Tetragonal LaGdV2O8 from first principles

This crystal was derived from ErVO4 (I41/amd) by replacing 50% of the Er by Gd in an ordered pattern, then replacing Er by La.

PBE: plane-wave DFT, gave the structure
MACE-MPA-0: machine-learned potential, relaxed for itself

Computing times, on virtual CPUs of a shared Intel Xeon (Granite Rapids) server
Method | k-points | One run
PBE | 6×6×6 | 2.7 min on 2 CPUs
MACE-MPA-0 | n/a | under 1 s on 1 CPU
One run is the wall time to compute the 12-atom cell from scratch, at fixed geometry with those k-points, plus any analysis of its bands, orbitals and charges, which differs between methods.

PBE: Without U the 4f levels lie too near the Fermi level. Bulk LaGdV2O8 was computed with parallel spins. At its relaxed geometry under PBE, the lower of two antiparallel starts ends within 15 meV per magnetic atom, so the true order is left open.

Property | Method and value
Band gap (eV) | PBE gives 2.97
Formation energy (eV/atom) | PBE gives −3.030
Spin moment per atom (μB) | PBE gives 0.58
Volume per atom (Å³) | PBE gives 14.77, MACE-MPA-0 gives 14.95
Bulk modulus (GPa) | MACE-MPA-0 gives 114
Harmonic-mean electron mass (m_e) | PBE gives 1.174

In PBE the valence edge is mainly O p; the conduction edge is mainly V d.

At 0 K, MACE-MPA-0 finds no imaginary vibration at the zone centre.

The crystal is tetragonal (I-4m2). Its primitive cell in extended XYZ format, in Å:
12
Lattice="0 3.2329 -5.2352 0 3.2329 5.2352 5.2352 -3.2329 0" pbc="T T T"
O 4.312 2.112 0.923
O 3.573 0.544 -1.662
O 1.662 3.777 1.662
O 0.923 2.112 4.312
O 4.312 1.12 4.312
O 3.573 -0.544 1.662
O 1.662 2.688 -1.662
O 0.923 1.12 0.923
V 2.618 1.616 -2.618
V 0 0 0
Gd 0 3.233 0
La 2.618 1.616 2.618

La has 8 O at 2.45 to 2.55 Å; Gd has 8 O at 2.41 to 2.48 Å; V has 4 O at 1.72 Å.